Relaxed structures: HfRuGe

In HfRuGe, one Ge atom in 12 (next to 3 Hf and 6 Ru) was replaced by As, Sn or Bi. All runs used one cell of 36 atoms, in which the atoms and the lattice relaxed.

HfRuGe (Cc), relaxed in r2SCAN:
{"group": "Cc", "cell": {"a": 10.039, "b": 11.592, "c": 6.732, "beta": 132.11}, "sites": [["Ge", "4a", 0.2447, 0.0825, 0.5743], ["Ge", "4a", 0.2555, 0.4174, 0.5851], ["Ge", "4a", 0.4999, 0.2212, 0.339], ["Hf", "4a", 0, 0.2516, 0.2498], ["Hf", "4a", 0.0001, 0.4725, 0.6026], ["Hf", "4a", 0.5, 0.4457, 0.1328], ["Ru", "4a", 0.2184, 0.1264, 0.1738], ["Ru", "4a", 0.2499, 0.25, 0.8353], ["Ru", "4a", 0.2814, 0.3736, 0.2367]]}

HfRuGe (Cc), relaxed in PBEsol:
{"group": "Cc", "cell": {"a": 9.987, "b": 11.525, "c": 6.694, "beta": 132.08}, "sites": [["Ge", "4a", 0.2445, 0.0825, 0.574], ["Ge", "4a", 0.2557, 0.4174, 0.5852], ["Ge", "4a", 0.4999, 0.2211, 0.3387], ["Hf", "4a", 0, 0.2519, 0.2501], ["Hf", "4a", 0.0001, 0.4724, 0.6029], ["Hf", "4a", 0.5, 0.4457, 0.1324], ["Ru", "4a", 0.2186, 0.1266, 0.1739], ["Ru", "4a", 0.2499, 0.25, 0.8358], ["Ru", "4a", 0.2813, 0.3735, 0.2365]]}

HfRuGe (Cc), relaxed in HISS:
{"group": "Cc", "cell": {"a": 9.971, "b": 11.551, "c": 6.709, "beta": 132.28}, "sites": [["Ge", "4a", 0.2446, 0.4178, 0.4151], ["Ge", "4a", 0.2556, 0.0823, 0.4261], ["Ge", "4a", 0.4999, 0.2786, 0.1601], ["Hf", "4a", 0, 0.4454, 0.8667], ["Hf", "4a", 0.0001, 0.2482, 0.2518], ["Hf", "4a", 0.0002, 0.0283, 0.8969], ["Ru", "4a", 0.2171, 0.3737, 0.7616], ["Ru", "4a", 0.2499, 0.2501, 0.165], ["Ru", "4a", 0.2826, 0.1263, 0.8273]]}

HfRuGe (Cc), relaxed in HSE06:
{"group": "Cc", "cell": {"a": 10.014, "b": 11.584, "c": 6.726, "beta": 132.19}, "sites": [["Ge", "4a", 0.2445, 0.0823, 0.574], ["Ge", "4a", 0.2557, 0.4176, 0.5851], ["Ge", "4a", 0.4999, 0.221, 0.3395], ["Hf", "4a", 0, 0.0548, 0.6333], ["Hf", "4a", 0.0001, 0.2517, 0.2494], ["Hf", "4a", 0.0001, 0.4725, 0.6026], ["Ru", "4a", 0.2174, 0.1263, 0.1728], ["Ru", "4a", 0.2499, 0.2499, 0.8351], ["Ru", "4a", 0.2824, 0.3737, 0.2376]]}

As substituting for Ge (next to 3 Hf and 6 Ru) in HfRuGe (Cc), 1 in 12, relaxed in r2SCAN:
36
Lattice="3.7322 5.7855 3.3582 3.7321 -5.7901 3.3661 7.4639 0.0046 -6.7238" pbc="T T T"
Ru 7.232 -1.427 -4.74
Ru 7.698 1.432 -4.743
Ge 9.329 -0.339 -3.965
Ge 5.598 0.333 -3.944
Hf 9.327 2.278 -2.571
Hf 9.329 -2.579 -2.359
Ru 3.713 0.003 -2.258
Ru 7.473 0.004 -2.255
Ru 11.186 -0.001 -2.262
Ru 7.235 -4.356 -1.376
Ru 7.699 4.36 -1.383
Ge 3.773 -1.937 -0.533
Ge 7.42 -1.933 -0.532
Ge 11.237 -1.933 -0.533
Ge 3.693 1.94 -0.538
Ge 7.501 1.941 -0.536
Ge 11.159 1.936 -0.539
Hf 1.867 -0.013 0
Hf 5.595 0.025 -0.013
Hf 9.329 -0.012 -0.017
Hf 13.064 0.013 0.014
Hf 5.602 -3.522 0.789
Hf 9.331 3.515 0.789
Hf 9.332 -3.2 0.996
Hf 5.598 3.242 0.978
Ru 3.981 -1.431 1.985
Ru 7.214 -1.429 1.986
Ru 3.522 1.419 1.988
Ru 7.671 1.421 1.988
Ge 9.331 -0.335 2.735
Ge 3.768 -3.854 2.824
As 5.599 0.315 2.784
Ge 3.692 3.85 2.825
Hf 5.598 -2.296 4.171
Hf 5.596 2.578 4.351
Ru 7.489 -0.005 4.46

As substituting for Ge (next to 3 Hf and 6 Ru) in HfRuGe (Cc), 1 in 12, relaxed in PBEsol:
36
Lattice="3.7136 5.7524 3.3401 3.7136 -5.7567 3.3475 7.4268 0.0043 -6.6872" pbc="T T T"
Ru 7.196 -1.417 -4.713
Ru 7.663 1.421 -4.717
Ge 9.286 -0.34 -3.939
Ge 5.571 0.338 -3.924
Hf 9.282 2.262 -2.556
Hf 9.282 -2.566 -2.348
Ru 11.142 -0.001 -2.252
Ru 3.702 0.003 -2.249
Ru 7.432 0.003 -2.246
Ru 7.197 -4.333 -1.368
Ru 7.66 4.337 -1.374
Ge 3.756 -1.925 -0.53
Ge 7.381 -1.923 -0.53
Ge 11.182 -1.923 -0.53
Ge 3.672 1.929 -0.535
Ge 7.467 1.93 -0.533
Ge 11.102 1.925 -0.536
Hf 1.857 -0.017 0.001
Hf 5.568 0.03 -0.015
Hf 9.283 -0.016 -0.014
Hf 12.999 0.017 0.015
Hf 5.573 -3.505 0.787
Hf 9.285 3.496 0.786
Hf 9.285 -3.18 0.99
Hf 5.57 3.219 0.973
Ru 3.962 -1.422 1.973
Ru 7.176 -1.419 1.974
Ru 3.504 1.41 1.977
Ru 7.632 1.412 1.976
Ge 9.282 -0.335 2.729
Ge 3.751 -3.832 2.809
As 5.57 0.317 2.762
Ge 3.672 3.829 2.81
Hf 5.57 -2.282 4.149
Hf 5.568 2.56 4.324
Ru 7.435 -0.003 4.433

As substituting for Ge (next to 3 Hf and 6 Ru) in HfRuGe (Cc), 1 in 12, relaxed in HSE06:
36
Lattice="3.7175 5.7823 3.356 3.7175 -5.7854 3.3615 7.4344 0.0032 -6.7169" pbc="T T T"
Ru 7.201 -1.426 -4.732
Ru 7.677 1.429 -4.737
Ge 9.295 -0.337 -3.953
Ge 5.574 0.336 -3.948
Hf 9.292 2.274 -2.568
Hf 9.292 -2.579 -2.356
Ru 3.699 0.001 -2.256
Ru 7.432 0.003 -2.251
Ru 11.167 0 -2.26
Ru 7.196 -4.355 -1.375
Ru 7.672 4.357 -1.38
Ge 3.759 -1.937 -0.531
Ge 7.389 -1.936 -0.531
Ge 11.195 -1.935 -0.533
Ge 3.676 1.94 -0.538
Ge 7.475 1.94 -0.535
Ge 11.114 1.938 -0.536
Hf 1.858 -0.014 0.005
Hf 5.574 0.024 -0.017
Hf 9.293 -0.012 -0.017
Hf 13.013 0.013 0.016
Hf 5.578 -3.523 0.786
Hf 9.293 3.513 0.785
Hf 9.296 -3.197 0.996
Hf 5.576 3.235 0.982
Ru 3.971 -1.427 1.986
Ru 7.179 -1.426 1.985
Ru 3.505 1.417 1.988
Ru 7.645 1.419 1.987
Ge 9.292 -0.337 2.735
Ge 3.755 -3.847 2.822
As 5.578 0.321 2.761
Ge 3.676 3.847 2.824
Hf 5.578 -2.29 4.161
Hf 5.573 2.574 4.348
Ru 7.44 -0.002 4.453

Sn substituting for Ge (next to 3 Hf and 6 Ru) in HfRuGe (Cc), 1 in 12, relaxed in r2SCAN:
36
Lattice="3.7537 5.8113 3.3736 3.7538 -5.8139 3.3779 7.5071 0.0025 -6.7509" pbc="T T T"
Ru 7.238 -1.44 -4.776
Ru 7.72 1.443 -4.762
Ge 9.339 -0.372 -4.041
Ge 5.626 0.324 -3.976
Hf 9.362 2.284 -2.603
Hf 9.387 -2.602 -2.365
Ru 3.737 0.007 -2.261
Ru 7.558 0.011 -2.268
Ru 11.035 -0.018 -2.234
Ru 7.286 -4.365 -1.386
Ru 7.767 4.378 -1.396
Ge 3.807 -1.953 -0.554
Ge 7.475 -1.946 -0.543
Ge 11.288 -1.941 -0.53
Ge 3.731 1.949 -0.54
Ge 11.2 1.937 -0.538
Ge 7.542 1.963 -0.538
Hf 1.897 -0.007 -0.027
Hf 5.641 0.008 -0.02
Hf 9.363 -0.021 0.01
Hf 13.127 0.017 -0.041
Hf 5.653 -3.512 0.793
Hf 9.394 3.554 0.792
Hf 9.384 -3.243 0.988
Hf 5.625 3.218 1.01
Ru 3.939 -1.47 1.968
Ru 7.338 -1.465 1.974
Ru 3.427 1.445 1.971
Ru 7.844 1.449 1.967
Ge 9.433 -0.358 2.744
Ge 3.799 -3.889 2.834
Ge 3.7 3.866 2.832
Sn 5.635 0.358 2.909
Hf 5.62 -2.336 4.182
Ru 7.707 -0.022 4.523
Hf 5.625 2.748 4.468

Sn substituting for Ge (next to 3 Hf and 6 Ru) in HfRuGe (Cc), 1 in 12, relaxed in PBEsol:
36
Lattice="3.7361 5.7777 3.3556 3.7364 -5.7786 3.3567 7.4726 0.0004 -6.7125" pbc="T T T"
Ru 7.204 -1.428 -4.748
Ru 7.682 1.431 -4.734
Ge 9.296 -0.369 -4.01
Ge 5.597 0.323 -3.949
Hf 9.319 2.27 -2.583
Hf 9.343 -2.59 -2.355
Ru 3.713 0.006 -2.252
Ru 7.515 0.01 -2.259
Ru 11 -0.018 -2.225
Ru 7.252 -4.342 -1.378
Ru 7.731 4.352 -1.389
Ge 3.789 -1.942 -0.549
Ge 7.439 -1.934 -0.542
Ge 11.238 -1.93 -0.53
Ge 3.712 1.935 -0.535
Ge 7.509 1.949 -0.534
Ge 11.144 1.927 -0.534
Hf 1.887 -0.011 -0.022
Hf 5.614 0.01 -0.024
Hf 9.322 -0.023 0.004
Hf 13.066 0.021 -0.044
Hf 5.627 -3.492 0.79
Hf 9.349 3.531 0.79
Hf 9.341 -3.223 0.98
Hf 5.599 3.197 1.004
Ru 3.921 -1.455 1.96
Ru 7.303 -1.454 1.962
Ru 3.417 1.435 1.962
Ru 7.806 1.438 1.957
Ge 9.389 -0.361 2.724
Ge 3.784 -3.864 2.818
Ge 3.682 3.844 2.818
Sn 5.612 0.363 2.888
Hf 5.595 -2.315 4.157
Hf 5.597 2.727 4.442
Ru 7.67 -0.021 4.492

Sn substituting for Ge (next to 3 Hf and 6 Ru) in HfRuGe (Cc), 1 in 12, relaxed in HSE06:
36
Lattice="3.738 5.807 3.3708 3.7385 -5.8104 3.3762 7.4761 0.0028 -6.7467" pbc="T T T"
Ru 7.207 -1.439 -4.772
Ru 7.697 1.442 -4.759
Ge 9.302 -0.375 -4.044
Ge 5.602 0.327 -3.979
Hf 9.323 2.285 -2.61
Hf 9.348 -2.603 -2.361
Ru 3.715 0.006 -2.259
Ru 7.535 0.011 -2.265
Ru 10.973 -0.015 -2.232
Ru 7.248 -4.361 -1.385
Ru 7.74 4.375 -1.395
Ge 3.794 -1.956 -0.552
Ge 7.439 -1.947 -0.541
Ge 11.241 -1.94 -0.529
Ge 3.714 1.95 -0.538
Ge 11.153 1.937 -0.539
Ge 7.511 1.963 -0.537
Hf 1.891 -0.01 -0.023
Hf 5.615 0.009 -0.005
Hf 9.322 -0.024 0.009
Hf 13.074 0.014 -0.039
Hf 5.629 -3.515 0.789
Hf 9.355 3.562 0.787
Hf 9.343 -3.24 0.989
Hf 5.603 3.223 1.006
Ru 3.93 -1.47 1.967
Ru 7.299 -1.463 1.971
Ru 3.415 1.443 1.971
Ru 7.811 1.447 1.966
Ge 9.393 -0.361 2.73
Ge 3.785 -3.886 2.833
Ge 3.686 3.863 2.83
Sn 5.612 0.349 2.919
Hf 5.596 -2.335 4.183
Ru 7.69 -0.019 4.519
Hf 5.603 2.739 4.461

Bi substituting for Ge (next to 3 Hf and 6 Ru) in HfRuGe (Cc), 1 in 12, relaxed in r2SCAN:
36
Lattice="3.7733 5.8084 3.3715 3.7741 -5.8173 3.386 7.5513 0.008 -6.7619" pbc="T T T"
Ru 7.279 -1.431 -4.783
Ru 7.749 1.445 -4.77
Ge 9.375 -0.368 -4.045
Ge 5.655 0.32 -3.946
Hf 9.405 2.3 -2.605
Hf 9.442 -2.607 -2.355
Ru 3.73 0.014 -2.266
Ru 7.605 0.021 -2.274
Ru 11.054 -0.033 -2.235
Ru 7.345 -4.364 -1.383
Ru 7.827 4.382 -1.408
Ge 3.829 -1.956 -0.559
Ge 7.514 -1.942 -0.552
Ge 11.352 -1.938 -0.531
Ge 3.756 1.947 -0.545
Ge 11.262 1.931 -0.544
Ge 7.577 1.97 -0.545
Hf 5.673 0.009 -0.069
Hf 1.907 0 -0.025
Hf 9.413 -0.013 -0.016
Hf 13.198 0.009 -0.01
Hf 5.697 -3.509 0.791
Hf 9.448 3.533 0.79
Hf 9.434 -3.223 0.994
Hf 5.653 3.244 1
Ru 7.923 1.442 1.947
Ru 3.936 -1.484 1.965
Ru 7.395 -1.483 1.964
Ru 3.419 1.438 1.961
Ge 9.507 -0.373 2.704
Ge 3.814 -3.905 2.83
Ge 3.708 3.867 2.827
Bi 5.677 0.366 2.939
Hf 5.642 -2.385 4.206
Ru 7.834 -0.047 4.522
Hf 5.644 2.805 4.506

Bi substituting for Ge (next to 3 Hf and 6 Ru) in HfRuGe (Cc), 1 in 12, relaxed in PBEsol:
36
Lattice="3.7558 5.775 3.353 3.757 -5.7814 3.3628 7.5173 0.005 -6.7206" pbc="T T T"
Ru 7.243 -1.421 -4.753
Ru 7.714 1.432 -4.741
Ge 9.334 -0.37 -4.017
Ge 5.629 0.321 -3.923
Hf 9.363 2.284 -2.585
Hf 9.4 -2.595 -2.345
Ru 3.716 0.011 -2.255
Ru 7.565 0.018 -2.264
Ru 11.02 -0.031 -2.225
Ru 7.31 -4.342 -1.376
Ru 7.79 4.356 -1.397
Ge 3.812 -1.945 -0.553
Ge 7.481 -1.931 -0.549
Ge 11.302 -1.928 -0.53
Ge 3.738 1.934 -0.54
Ge 11.206 1.922 -0.539
Ge 7.547 1.956 -0.54
Hf 5.648 0.011 -0.073
Hf 1.9 -0.005 -0.025
Hf 9.373 -0.018 -0.016
Hf 13.135 0.014 -0.019
Hf 5.671 -3.489 0.789
Hf 9.405 3.515 0.789
Hf 9.394 -3.205 0.986
Hf 5.628 3.219 0.994
Ru 7.887 1.433 1.94
Ru 3.922 -1.469 1.956
Ru 7.359 -1.47 1.955
Ru 3.405 1.43 1.952
Ge 9.462 -0.374 2.692
Ge 3.799 -3.88 2.813
Ge 3.69 3.845 2.813
Bi 5.651 0.373 2.912
Hf 5.617 -2.361 4.177
Ru 7.783 -0.044 4.492
Hf 5.616 2.78 4.476

Bi substituting for Ge (next to 3 Hf and 6 Ru) in HfRuGe (Cc), 1 in 12, relaxed in HISS:
36
Lattice="3.7356 5.7856 3.3602 3.7365 -5.7956 3.3764 7.4761 0.0088 -6.7411" pbc="T T T"
Ru 7.205 -1.427 -4.769
Ru 7.69 1.439 -4.754
Ge 9.281 -0.369 -4.045
Ge 5.599 0.322 -3.953
Hf 9.313 2.295 -2.607
Hf 9.344 -2.592 -2.349
Ru 3.683 0.014 -2.258
Ru 7.544 0.019 -2.266
Ru 10.916 -0.032 -2.233
Ru 7.253 -4.347 -1.378
Ru 7.75 4.365 -1.406
Ge 3.798 -1.95 -0.552
Ge 7.435 -1.938 -0.547
Ge 11.234 -1.932 -0.531
Ge 3.721 1.944 -0.54
Ge 11.148 1.926 -0.545
Ge 7.5 1.963 -0.545
Hf 1.893 -0.001 -0.017
Hf 5.616 0.01 -0.037
Hf 9.317 -0.016 -0.007
Hf 13.065 0.008 -0.015
Hf 5.641 -3.5 0.79
Hf 9.351 3.533 0.781
Hf 9.336 -3.22 0.986
Hf 5.602 3.241 0.997
Ru 7.84 1.434 1.941
Ru 3.902 -1.476 1.962
Ru 7.314 -1.471 1.958
Ru 3.39 1.428 1.958
Ge 9.412 -0.372 2.686
Ge 3.78 -3.886 2.824
Ge 3.672 3.855 2.816
Bi 5.619 0.35 2.951
Hf 5.588 -2.378 4.196
Ru 7.778 -0.041 4.503
Hf 5.59 2.782 4.483

Bi substituting for Ge (next to 3 Hf and 6 Ru) in HfRuGe (Cc), 1 in 12, relaxed in HSE06:
36
Lattice="3.7575 5.8031 3.3683 3.7582 -5.8124 3.3834 7.52 0.0084 -6.7564" pbc="T T T"
Ru 7.25 -1.43 -4.778
Ru 7.728 1.444 -4.764
Ge 9.337 -0.369 -4.048
Ge 5.633 0.321 -3.951
Hf 9.368 2.3 -2.609
Hf 9.401 -2.604 -2.352
Ru 3.709 0.014 -2.264
Ru 7.583 0.021 -2.271
Ru 10.998 -0.031 -2.236
Ru 7.305 -4.36 -1.38
Ru 7.796 4.379 -1.407
Ge 3.817 -1.956 -0.556
Ge 7.479 -1.942 -0.549
Ge 11.301 -1.937 -0.53
Ge 3.739 1.949 -0.542
Ge 11.214 1.931 -0.544
Ge 7.545 1.969 -0.545
Hf 5.647 0.01 -0.057
Hf 1.902 -0.001 -0.024
Hf 9.372 -0.014 -0.014
Hf 13.142 0.008 -0.013
Hf 5.672 -3.51 0.789
Hf 9.407 3.537 0.785
Hf 9.391 -3.221 0.993
Hf 5.63 3.243 1.001
Ru 7.886 1.438 1.946
Ru 3.922 -1.481 1.965
Ru 7.36 -1.478 1.964
Ru 3.409 1.434 1.962
Ge 9.467 -0.373 2.697
Ge 3.8 -3.899 2.83
Ge 3.692 3.866 2.824
Bi 5.652 0.356 2.942
Hf 5.619 -2.382 4.204
Ru 7.807 -0.042 4.515
Hf 5.622 2.793 4.496
